Relaxed structures: NaCl

Hydrostatic pressure was applied to NaCl. The atoms and the lattice relaxed at each pressure.

NaCl (Fm-3m), relaxed in PBE+D3(BJ) (SIESTA):
{"group": "Fm-3m", "cell": {"a": 5.596}, "sites": [["Cl", "4b", 0, 0, 0.5], ["Na", "4a", 0, 0, 0]]}

NaCl (Fm-3m), at 2 GPa, relaxed in PBEsol (GPAW):
{"group": "Fm-3m", "cell": {"a": 5.471}, "sites": [["Cl", "4b", 0, 0, 0.5], ["Na", "4a", 0, 0, 0]]}

NaCl (Fm-3m), at 2 GPa, relaxed in PBE (VASP):
{"group": "Fm-3m", "cell": {"a": 5.553}, "sites": [["Cl", "4b", 0, 0, 0.5], ["Na", "4a", 0, 0, 0]]}

NaCl (Fm-3m), at 2 GPa, relaxed in SCAN (VASP):
{"group": "Fm-3m", "cell": {"a": 5.455}, "sites": [["Cl", "4b", 0, 0, 0.5], ["Na", "4a", 0, 0, 0]]}

NaCl (Fm-3m), at 2 GPa, relaxed in PBE+D3(BJ) (SIESTA):
{"group": "Fm-3m", "cell": {"a": 5.482}, "sites": [["Cl", "4b", 0, 0, 0.5], ["Na", "4a", 0, 0, 0]]}

NaCl (Fm-3m), at 4 GPa, relaxed in PBE (VASP):
{"group": "Fm-3m", "cell": {"a": 5.456}, "sites": [["Cl", "4b", 0, 0, 0.5], ["Na", "4a", 0, 0, 0]]}

NaCl (Fm-3m), at 4 GPa, relaxed in SCAN (VASP):
{"group": "Fm-3m", "cell": {"a": 5.359}, "sites": [["Cl", "4b", 0, 0, 0.5], ["Na", "4a", 0, 0, 0]]}

NaCl (Fm-3m), at 4 GPa, relaxed in PBE+D3(BJ) (SIESTA):
{"group": "Fm-3m", "cell": {"a": 5.394}, "sites": [["Cl", "4b", 0, 0, 0.5], ["Na", "4a", 0, 0, 0]]}

NaCl (Fm-3m), at 6 GPa, relaxed in PBE (VASP):
{"group": "Fm-3m", "cell": {"a": 5.377}, "sites": [["Cl", "4b", 0, 0, 0.5], ["Na", "4a", 0, 0, 0]]}

NaCl (Fm-3m), at 6 GPa, relaxed in SCAN (VASP):
{"group": "Fm-3m", "cell": {"a": 5.292}, "sites": [["Cl", "4b", 0, 0, 0.5], ["Na", "4a", 0, 0, 0]]}

NaCl (Fm-3m), at 6 GPa, relaxed in PBE+D3(BJ) (SIESTA):
{"group": "Fm-3m", "cell": {"a": 5.318}, "sites": [["Cl", "4b", 0, 0, 0.5], ["Na", "4a", 0, 0, 0]]}

NaCl (Fm-3m), at 8 GPa, relaxed in PBE (VASP):
{"group": "Fm-3m", "cell": {"a": 5.31}, "sites": [["Cl", "4b", 0, 0, 0.5], ["Na", "4a", 0, 0, 0]]}

NaCl (Fm-3m), at 8 GPa, relaxed in SCAN (VASP):
{"group": "Fm-3m", "cell": {"a": 5.238}, "sites": [["Cl", "4b", 0, 0, 0.5], ["Na", "4a", 0, 0, 0]]}

NaCl (Fm-3m), at 8 GPa, relaxed in PBE+D3(BJ) (SIESTA):
{"group": "Fm-3m", "cell": {"a": 5.257}, "sites": [["Cl", "4b", 0, 0, 0.5], ["Na", "4a", 0, 0, 0]]}
